Crystal record: Gd6Pt13Ga4 (Im-3m)

The starting structure is that of Y6Pt13Ga4 (Im-3m), with Y replaced by Gd.

VASP relaxed the atoms and the lattice in PBE+U, with PBE PAW potentials (Ga_d, Gd, Pt), a 520 eV cutoff, Gaussian smearing of 0.1 eV, U = 6 eV on Gd f and 4×4×4 k-points along the computed cell's own vectors. The spins are collinear and spin–orbit coupling is left out, so no moment has an orbital part. An atom's moment is the part within a sphere round it, so the atoms' moments needn't add up to the cell's. In a test, a search of spin orders like the one below ended with antiparallel spins for three in four known antiferromagnets, and with parallel ones for seven in eight ferromagnets.

Computing times, on virtual CPUs of a shared server
Method | k-points | Work | Runs | Total CPU time
PBE+U (VASP) | 4×4×4 | 1 cell of 23 atoms, relaxed | 4 | 13 h
A total includes any relaxation, mostly from another method's geometry, and further runs for band edges, spin states, other properties or references, whose cells and meshes can differ.

The PBE+U formation energy is against the pure elements, each relaxed by the same method, and has no fitted corrections. In a test on known compounds, such values lay typically 0.05 eV per atom from measured enthalpies, and over 0.18 in one case of ten. It doesn't show whether the crystal is stable against other compounds.

Property | Method and value
Net spin moment of the 23-atom cell | PBE+U gives 42.99 μB
Formation energy | PBE+U gives −1.041 eV/atom
Volume | PBE+U gives 19.31 Å³ per atom

In PBE+U the state given has parallel spins, and no gap or one of under 0.1 eV. Its spins started with sizes of 7 μB on Gd. The crystal was first relaxed from a start with parallel spins, and two other patterns of signs were then tried at that geometry. The first state is the one given. The nearest other had antiparallel spins that don't cancel, with a net moment of 28.84 μB for this cell, and lay 3 meV per atom of Gd above it. So small a difference leaves the true order open. The relaxation kept the symmetry of the atoms and their starting spins. Any distortions of under 0.02 Å were then averaged out.

The crystal is cubic, Im-3m (No. 229), with a = 9.613 Å. These and the sites are of the conventional cell, and the computed one has 23 atoms.

Element | Site | Position | Spin moment in PBE+U (μB)
Ga | 8c | 1/4, 1/4, 1/4 | −0.01
Gd | 12e | 0, 0, 0.3003 | 6.91
Pt | 2a | 0, 0, 0 | −0.02
Pt | 24h | 0, 0.3228, 0.3228 | −0.03